Tetragonal LaRuIrP2 from first principles

The starting structure is a calculated one from the Alexandria database (agm005020154).

How was it computed?
Structure relaxed by PBEsol in our DFT code. Relaxed separately: the hybrid HSE06 (our DFT code).

Computing times, on virtual CPUs of a shared AMD EPYC server
Method | k-points | One run
PBEsol (our DFT code) | 10×10×10 | 37 s on 1 CPU
SCAN (VASP) | 10×10×10 | not given
SCAN+rVV10 (VASP) | 10×10×10 | not given
HSE06 (our DFT code) | 8×8×8 | 72 s on 4 CPUs
One run is the wall time to compute the 5-atom cell from scratch, at fixed geometry with those k-points, plus any analysis of its bands, orbitals and charges, which differs between methods.

The formation energy's elemental references include orthorhombic P. The plasma energy is the unscreened one, from the bands' slopes on the Fermi surface, which was sampled on a fine grid of its own, and not on the k-mesh. It is not the plasmon's energy, which is shifted by transitions between bands. Among metals that have been measured, Drude fits to optical data mostly come within 10% of such values for simple and noble metals. They are up to about 40% lower for transition metals and their compounds, and lower still for strongly correlated ones. The mean over directions is a root mean square. Spin-orbit coupling can matter with Ir: in tests on metals with 5d elements, it lowered the plasma energy by 5% typically and 17% at most. The product ρλ of resistivity and mean free path follows from the Fermi surface alone, which was sampled on a fine grid of its own, and not on the k-mesh. It assumes one mean free path λ for all electrons, and gives neither ρ nor λ by itself. The smaller it is, the less resistivity a thin film's or wire's surfaces add. As a guide to real films it is rough: among metals that have been measured, fits to resistivity against thickness match it for some, and are larger for most, at times tenfold. The mean over directions is a harmonic one. Spin-orbit coupling can matter with Ir: in tests on W and Pt, it raised ρλ by 10 to 25%. HSE06 tends to make a metal's bands too wide and its moments too large, so a GGA is often nearer to measurement.

Where are the atoms?
The crystal is tetragonal (I-4m2). Its primitive cell in POSCAR format:
LaRuIrP2
1.0
0 -3.9557 0
-3.9557 0 0
1.9778 -1.9778 -5.5652
P Ru La Ir
2 1 1 1
Direct
0.3609 0.6391 0.2782
0.6391 0.3609 0.7218
0.25 0.25 0.5
0 0 0
0.75 0.75 0.5

What is known of its stability?
At 0 K, PBEsol finds an imaginary vibration in a supercell of 320 atoms, which may only come from too few k-points, though HSE06 finds no imaginary vibration at the zone centre.

What does the calculation predict?
Method | Formation energy (eV/atom) | Volume per atom (Å³) | Drude plasma energy (mean over directions), in eV | Resistivity times mean free path, ρλ (mean over directions), in 10⁻¹⁶ Ω m²
PBEsol | −1.060 | 17.42 | 3.85 | 17.5
HSE06 | −1.207 | 17.69 | n/a | n/a

It has no band gap in PBEsol. It has none in HSE06 either. Local-orbital vdW-DF2 in the program SIESTA disagrees on the volume per atom, giving 19.78 Å³.